Relaxed structures: LiLa4CuO8

One point defect at a time was put into LiLa4CuO8: O vacancy (next to 1 Cu and 1 Li); F interstitial. The perfect cell has 28 atoms. Its lattice was held, and the atoms relaxed.

LiLa4CuO8 (Cmmm), relaxed in LDA (VASP):
{"group": "Cmmm", "cell": {"a": 5.177, "b": 12.995, "c": 5.17}, "sites": [["Cu", "2a", 0, 0, 0], ["La", "4i", 0, 0.3626, 0], ["La", "4j", 0, 0.1389, 0.5], ["Li", "2c", 0, 0.5, 0.5], ["O", "4i", 0, 0.1842, 0], ["O", "4j", 0, 0.3222, 0.5], ["O", "8o", 0.2443, 0, 0.2462]]}

A neutral O vacancy (next to 1 Cu and 1 Li) in LiLa4CuO8 (Cmmm), 28-atom cell, relaxed in LDA (VASP):
27
Lattice="2.5884 -6.4974 0 5.1768 0 5.1703 -5.1768 0 5.1703" pbc="T T T"
Cu 2.704 -6.485 0.123
O 1.436 -6.494 1.402
O 2.453 -2.228 2.488
Li 0.003 -6.354 2.593
La 2.543 -4.632 2.614
O -0.039 -4.206 2.604
La -0.059 -1.831 2.616
Li 2.624 -0.173 2.63
O 3.808 -6.472 3.788
O 1.312 -6.496 3.909
O 3.894 -0.021 3.894
O -3.793 -0.019 4.008
La 5.185 -4.752 5.129
O -2.537 -4.145 5.137
O 2.602 -4.064 5.087
O 0.017 -2.366 5.124
O 5.217 -2.426 5.137
La -2.569 -1.822 5.123
Cu 2.573 -6.496 5.157
La 0.026 -4.675 5.156
La 2.618 -1.744 5.193
O 1.231 -6.483 6.417
O 3.865 -6.495 6.447
O -0.118 -4.156 7.704
O 2.546 -2.388 7.749
La 2.58 -4.762 7.795
La 0.028 -1.775 7.794

A neutral F interstitial in LiLa4CuO8 (Cmmm), 28-atom cell, spin-polarized, relaxed in LDA (VASP):
{"group": "C2", "cell": {"a": 10.354, "b": 10.341, "c": 6.994, "beta": 111.72}, "sites": [["Cu", "4c", 0.2482, 0.2499, 0.9949], ["F", "2b", 0, 0.3758, 0.5], ["La", "4c", 0.0698, 0.7476, 0.2743], ["La", "4c", 0.0724, 0.2462, 0.2777], ["La", "4c", 0.1829, 0.9998, 0.7244], ["La", "4c", 0.1861, 0.5032, 0.7175], ["Li", "2a", 0, 0.5017, 0], ["Li", "2a", 0, 0.9988, 0], ["O", "4c", 0.0887, 0.0041, 0.3514], ["O", "4c", 0.112, 0.522, 0.3447], ["O", "4c", 0.1213, 0.3721, 0.9794], ["O", "4c", 0.1244, 0.6264, 0.977], ["O", "4c", 0.125, 0.1283, 0.9976], ["O", "4c", 0.1302, 0.8728, 0.0087], ["O", "4c", 0.168, 0.752, 0.6417], ["O", "4c", 0.1853, 0.2263, 0.65]]}
